Relaxed structures: In4Al2N5As

One point defect at a time was put into In4Al2N5As: N vacancy (next to 1 Al); In-on-Al antisite (3-fold site); In vacancy (site 1 of 4). The perfect cell has 36 atoms. Its lattice was held, and the atoms relaxed.

In4Al2N5As (Cm), relaxed in r2SCAN:
{"group": "Cm", "cell": {"a": 13.396, "b": 3.425, "c": 8.348, "beta": 106.12}, "sites": [["Al", "2a", 0.1108, 0.5, 0.7242], ["Al", "2a", 0.1993, 0, 0.4794], ["As", "2a", 0.3297, 0, 0.331], ["In", "2a", 0.0649, 0.5, 0.1087], ["In", "2a", 0.2726, 0, 0.0131], ["In", "2a", 0.3914, 0.5, 0.7572], ["In", "2a", 0.4705, 0.5, 0.4043], ["N", "2a", 0.0376, 0, 0.6713], ["N", "2a", 0.088, 0, 0.2786], ["N", "2a", 0.1718, 0.5, 0.9526], ["N", "2a", 0.2142, 0.5, 0.5986], ["N", "2a", 0.4092, 0, 0.921]]}

In4Al2N5As (Cm), relaxed in PBEsol:
{"group": "Cm", "cell": {"a": 13.355, "b": 3.415, "c": 8.349, "beta": 106.25}, "sites": [["Al", "2a", 0.1103, 0.5, 0.7241], ["Al", "2a", 0.1992, 0, 0.4814], ["As", "2a", 0.3284, 0, 0.3296], ["In", "2a", 0.0652, 0.5, 0.109], ["In", "2a", 0.2729, 0, 0.0119], ["In", "2a", 0.3915, 0.5, 0.7569], ["In", "2a", 0.4705, 0.5, 0.4035], ["N", "2a", 0.0372, 0, 0.6705], ["N", "2a", 0.0884, 0, 0.2784], ["N", "2a", 0.1717, 0.5, 0.9533], ["N", "2a", 0.215, 0.5, 0.6003], ["N", "2a", 0.4097, 0, 0.9211]]}

In4Al2N5As (Cm), relaxed in r2SCAN+D3(BJ):
{"group": "Cm", "cell": {"a": 13.353, "b": 3.412, "c": 8.318, "beta": 106.18}, "sites": [["Al", "2a", 0.1106, 0.5, 0.7243], ["Al", "2a", 0.1993, 0, 0.4796], ["As", "2a", 0.3295, 0, 0.3313], ["In", "2a", 0.065, 0.5, 0.1085], ["In", "2a", 0.273, 0, 0.0134], ["In", "2a", 0.3911, 0.5, 0.7561], ["In", "2a", 0.4703, 0.5, 0.4039], ["N", "2a", 0.0375, 0, 0.6715], ["N", "2a", 0.088, 0, 0.2785], ["N", "2a", 0.172, 0.5, 0.9529], ["N", "2a", 0.2144, 0.5, 0.5991], ["N", "2a", 0.4093, 0, 0.9208]]}

A neutral N vacancy (next to 1 Al) in In4Al2N5As (Cm), 36-atom cell, relaxed in r2SCAN:
35
Lattice="-2.2646 0 8.0353 -6.698 -5.1376 0.045 6.698 -5.1376 -0.045" pbc="T T T"
In 3.574 -6.675 -0.009
In 3.574 -3.6 -0.009
In -3.102 -5.138 0.156
In 0.627 -8.542 0.872
In 0.599 -5.138 0.892
In 0.627 -1.733 0.872
N 0.52 -6.868 2.269
N -6.141 -5.138 2.273
N 0.52 -3.407 2.269
As 3.65 -6.839 2.569
As 3.65 -3.437 2.569
As -3.027 -5.138 2.712
In 5.385 -5.138 3.198
In -1.332 -6.877 3.266
In -1.332 -3.398 3.266
Al 1.599 -6.863 3.824
Al 1.599 -3.412 3.824
Al -5.12 -5.138 3.889
N -5.171 -6.855 4.843
N 1.54 -5.138 4.765
N -5.171 -3.42 4.843
N -1.003 -6.829 5.428
N -7.676 -5.138 5.436
N -1.003 -3.446 5.428
Al -0.125 -5.138 5.71
Al -0.129 -8.553 5.824
Al -0.129 -1.722 5.824
In -3.187 -6.841 6.131
In 3.573 -5.138 6.055
In -3.187 -3.434 6.131
N -3.289 -8.567 7.403
N -3.347 -5.138 7.424
N -3.289 -1.708 7.403
N -6.531 -6.905 7.701
N -6.531 -3.37 7.701

A neutral N vacancy (next to 1 Al) in In4Al2N5As (Cm), 36-atom cell, relaxed in PBEsol:
35
Lattice="-2.2698 0 8.0341 -6.6774 -5.1229 0.0552 6.6774 -5.1229 -0.0552" pbc="T T T"
In -3.076 -5.123 0.152
In 0.622 -8.524 0.871
In 0.608 -5.123 0.898
In 0.622 -1.721 0.871
N 0.525 -6.848 2.26
N -6.123 -5.123 2.281
N 0.525 -3.398 2.26
As 3.619 -6.825 2.543
As 3.619 -3.42 2.543
As -3.034 -5.123 2.706
In 5.361 -5.123 3.179
In -1.323 -6.857 3.265
In -1.323 -3.389 3.265
Al 1.588 -6.843 3.836
Al 1.588 -3.403 3.836
Al -5.118 -5.123 3.912
N 1.537 -5.123 4.771
N -5.153 -6.835 4.861
N -5.153 -3.411 4.861
N -1.014 -6.813 5.424
N -7.665 -5.123 5.434
N -1.014 -3.433 5.424
Al -0.132 -5.123 5.726
Al -0.144 -8.531 5.82
Al -0.144 -1.714 5.82
In 3.553 -5.123 6.041
In -3.182 -6.825 6.131
In -3.182 -3.421 6.131
N -3.297 -8.547 7.409
N -3.32 -5.123 7.431
N -3.297 -1.699 7.409
N -6.528 -6.876 7.712
N -6.528 -3.37 7.712
In 1.282 -6.657 8.001
In 1.282 -3.589 8.001

A neutral In-on-Al antisite (3-fold site) in In4Al2N5As (Cm), 36-atom cell, relaxed in r2SCAN:
36
Lattice="-2.2646 0 8.0353 -6.698 -5.1376 0.045 6.698 -5.1376 -0.045" pbc="T T T"
In 3.596 -6.85 0.006
In -3.082 -5.146 0.117
In 3.616 -3.417 0.072
In 0.603 -8.584 0.841
In 0.603 -5.116 0.841
In 0.598 -1.713 0.871
N 0.427 -6.85 2.082
N 0.567 -3.426 2.238
N -6.131 -5.136 2.283
As 3.653 -3.435 2.62
As -2.876 -1.713 2.563
As -3.045 -5.128 2.665
In -1.336 -6.85 3.239
In 5.416 -5.086 3.222
In -1.282 -3.476 3.267
In 1.679 -6.85 3.834
Al 1.599 -3.368 3.845
Al -5.099 -5.195 3.89
N -5.197 -6.85 4.854
N 1.535 -4.95 4.916
N -5.163 -3.613 4.961
N -0.972 -6.85 5.378
N -7.748 -5.145 5.448
N -1.05 -3.417 5.403
Al -0.16 -8.602 5.826
Al -0.16 -5.098 5.826
Al -0.178 -1.713 5.815
In -3.153 -6.85 6.099
In 3.526 -5.111 6.067
In -3.172 -3.451 6.112
N -3.311 -8.551 7.412
N -3.311 -5.149 7.412
N -3.313 -1.713 7.387
N 0.127 -5.123 7.648
N -6.574 -6.85 7.688
N -6.571 -3.44 7.693

A neutral In-on-Al antisite (3-fold site) in In4Al2N5As (Cm), 36-atom cell, relaxed in PBEsol:
36
Lattice="-2.2698 0 8.0341 -6.6774 -5.1229 0.0552 6.6774 -5.1229 -0.0552" pbc="T T T"
In 3.592 -6.83 -0.008
In -3.068 -5.131 0.111
In 3.609 -3.407 0.056
In 0.603 -8.559 0.843
In 0.603 -5.102 0.843
In 0.598 -1.708 0.875
N 0.426 -6.83 2.083
N 0.568 -3.418 2.233
N -6.109 -5.12 2.288
As 3.622 -3.424 2.6
As -2.875 -1.708 2.557
As -3.055 -5.114 2.655
In -1.336 -6.83 3.237
In 5.398 -5.065 3.206
In -1.279 -3.473 3.261
In 1.676 -6.83 3.833
Al -5.093 -5.177 3.91
Al 1.584 -3.361 3.855
N -5.181 -6.83 4.875
N 1.529 -4.945 4.922
N -5.149 -3.593 4.977
N -0.993 -6.83 5.375
N -1.059 -3.409 5.396
N -7.736 -5.129 5.451
Al -0.177 -8.571 5.821
Al -0.177 -5.09 5.821
Al -0.193 -1.708 5.812
In -3.154 -6.83 6.097
In 3.509 -5.098 6.058
In -3.168 -3.44 6.113
N -3.308 -8.526 7.415
N -3.308 -5.135 7.415
N -3.307 -1.708 7.391
N 0.112 -5.11 7.648
N -6.57 -6.83 7.699
N -6.565 -3.429 7.703

A neutral In vacancy (site 1 of 4) in In4Al2N5As (Cm), 36-atom cell, relaxed in r2SCAN:
35
Lattice="-2.2646 0 8.0353 -6.698 -5.1376 0.045 6.698 -5.1376 -0.045" pbc="T T T"
In -3.04 -5.138 0.125
In 0.664 -8.595 0.885
In 0.533 -5.138 0.87
In 0.664 -1.68 0.885
N 0.5 -6.888 2.231
N 0.5 -3.387 2.231
N -6.05 -5.138 2.326
As 3.517 -6.469 2.55
As 3.517 -3.806 2.55
As -3.117 -5.138 2.728
In -1.393 -6.942 3.2
In -1.393 -3.333 3.2
In 5.527 -5.138 3.278
Al 1.491 -6.762 3.879
Al 1.491 -3.513 3.879
Al -5.265 -5.138 4.148
N 1.168 -5.138 4.659
N -5.03 -7.011 4.882
N -5.03 -3.264 4.882
N -6.984 -5.138 5.226
N -1.088 -6.945 5.343
N -1.088 -3.331 5.343
Al -0.311 -5.138 5.731
Al -0.035 -8.519 5.818
Al -0.035 -1.756 5.818
In -3.155 -6.991 6.115
In -3.155 -3.284 6.115
N -3.301 -5.138 7.34
N -3.284 -8.47 7.612
N 0.03 -5.138 7.571
N -3.284 -1.805 7.612
N -6.508 -6.872 7.706
N -6.508 -3.403 7.706
In 1.376 -6.766 7.987
In 1.376 -3.509 7.987

A neutral In vacancy (site 1 of 4) in In4Al2N5As (Cm), 36-atom cell, relaxed in PBEsol:
35
Lattice="-2.2698 0 8.0341 -6.6774 -5.1229 0.0552 6.6774 -5.1229 -0.0552" pbc="T T T"
In -3.021 -5.123 0.127
In 0.665 -8.569 0.887
In 0.537 -5.123 0.878
In 0.665 -1.677 0.887
N 0.5 -6.867 2.23
N 0.5 -3.379 2.23
N -6.017 -5.123 2.331
As 3.483 -6.458 2.528
As 3.483 -3.788 2.528
As -3.133 -5.123 2.723
In -1.402 -6.928 3.188
In 5.503 -5.123 3.242
In -1.402 -3.318 3.188
Al 1.476 -6.747 3.891
Al 1.476 -3.498 3.891
Al -5.255 -5.123 4.169
N 1.174 -5.123 4.678
N -5.013 -6.981 4.899
N -5.013 -3.265 4.899
N -6.986 -5.123 5.222
N -1.097 -6.922 5.333
N -1.097 -3.324 5.333
Al -0.328 -5.123 5.727
Al -0.054 -8.495 5.815
Al -0.054 -1.751 5.815
In -3.149 -6.969 6.12
In -3.149 -3.276 6.12
N -3.292 -5.123 7.345
N -3.278 -8.452 7.608
N 0.015 -5.123 7.572
N -3.278 -1.793 7.608
N -6.501 -6.851 7.717
N -6.501 -3.395 7.717
In 1.367 -6.747 7.975
In 1.367 -3.498 7.975

A neutral In vacancy (site 1 of 4) in In4Al2N5As (Cm), 36-atom cell, relaxed in r2SCAN+D3(BJ):
35
Lattice="-2.261 0 8.0053 -6.6766 -5.1175 0.0479 6.6766 -5.1175 -0.0479" pbc="T T T"
In -3.025 -5.118 0.129
In 0.668 -8.564 0.883
In 0.532 -5.118 0.869
In 0.668 -1.671 0.883
N 0.496 -6.861 2.222
N 0.496 -3.374 2.222
N -6.035 -5.118 2.323
As 3.499 -6.447 2.536
As 3.499 -3.789 2.536
As -3.113 -5.118 2.722
In -1.396 -6.918 3.182
In -1.396 -3.317 3.182
In 5.501 -5.118 3.263
Al 1.484 -6.736 3.868
Al 1.484 -3.5 3.868
Al -5.251 -5.118 4.137
N 1.173 -5.118 4.653
N -5.016 -6.981 4.869
N -5.016 -3.254 4.869
N -6.973 -5.118 5.213
N -1.088 -6.918 5.32
N -1.088 -3.317 5.32
Al -0.316 -5.118 5.706
Al -0.042 -8.486 5.797
Al -0.042 -1.749 5.797
In -3.146 -6.966 6.088
In -3.146 -3.269 6.088
N -3.291 -5.118 7.313
N 0.022 -5.118 7.543
N -3.27 -8.453 7.576
N -3.27 -1.782 7.576
N -6.487 -6.847 7.683
N -6.487 -3.388 7.683
In 1.373 -6.736 7.95
In 1.373 -3.499 7.95
